ReV2S2Se4 (P3m1)

ReV2S2Se4 was built from TaMo2S2Se4 (P3m1) by replacing Mo by Ti, then replacing Ta by Re, then replacing Ti by V.

Method
We optimised the atoms and lattice with plane-wave r2SCAN+rVV10 in VASP, keeping the symmetry. For comparison we relaxed it with rev-vdW-DF2 (VASP).

Computing times, on virtual CPUs of a shared Intel Xeon server
Method | k-points | One run
r2SCAN+rVV10 (VASP) | 11×11×2 | 5.3 min on 8 CPUs
rev-vdW-DF2 (VASP) | 11×11×2 | 2.6 min on 12 CPUs
TASK (VASP) | 11×11×2 | 42 min on 2 CPUs
One run is the wall time to compute the 9-atom cell from scratch, at fixed geometry with those k-points, plus any analysis of its bands, orbitals and charges, which differs between methods.

A machine-learned potential finds that this structure, once disturbed, distorts and gains at least 30 meV per atom. r2SCAN+rVV10 tends to overstate a metal's moments. The formation energy's elemental references include the S8 molecule. The density of states is a broadened average over interpolated bands, and can be 20% or more from the value at the Fermi level itself. The spins were started parallel, and another order may lie lower.

Properties
Property | Method and value
Formation energy (eV/atom) | r2SCAN+rVV10 gives −0.692, rev-vdW-DF2 gives −0.603
Spin moment per atom (μB) | r2SCAN+rVV10 gives 0.27, rev-vdW-DF2 gives 0.22
Volume per atom (Å³) | r2SCAN+rVV10 gives 20.35, rev-vdW-DF2 gives 19.90
Density of states at E_F (states/eV per atom) | r2SCAN+rVV10 gives 0.33, rev-vdW-DF2 gives 0.55

It has no band gap in r2SCAN+rVV10, and the states at the Fermi level are mainly Re d and V d. The hybrid HSE06 in the program VASP has no result, as it failed a test of convergence.

Structure
The crystal is trigonal, P3m1 (No. 156), with a = 3.306 Å, c = 19.350 Å. Its sites are S 1b (1/3, 2/3, 0.0727), 1b (1/3, 2/3, 0.9226); Se 1a (0, 0, 0.5971), 1a (0, 0, 0.7613), 1b (1/3, 2/3, 0.2651), 1b (1/3, 2/3, 0.4294); V 1a (0, 0, 0.3473), 1b (1/3, 2/3, 0.6791); Re 1a (0, 0, 0.9978).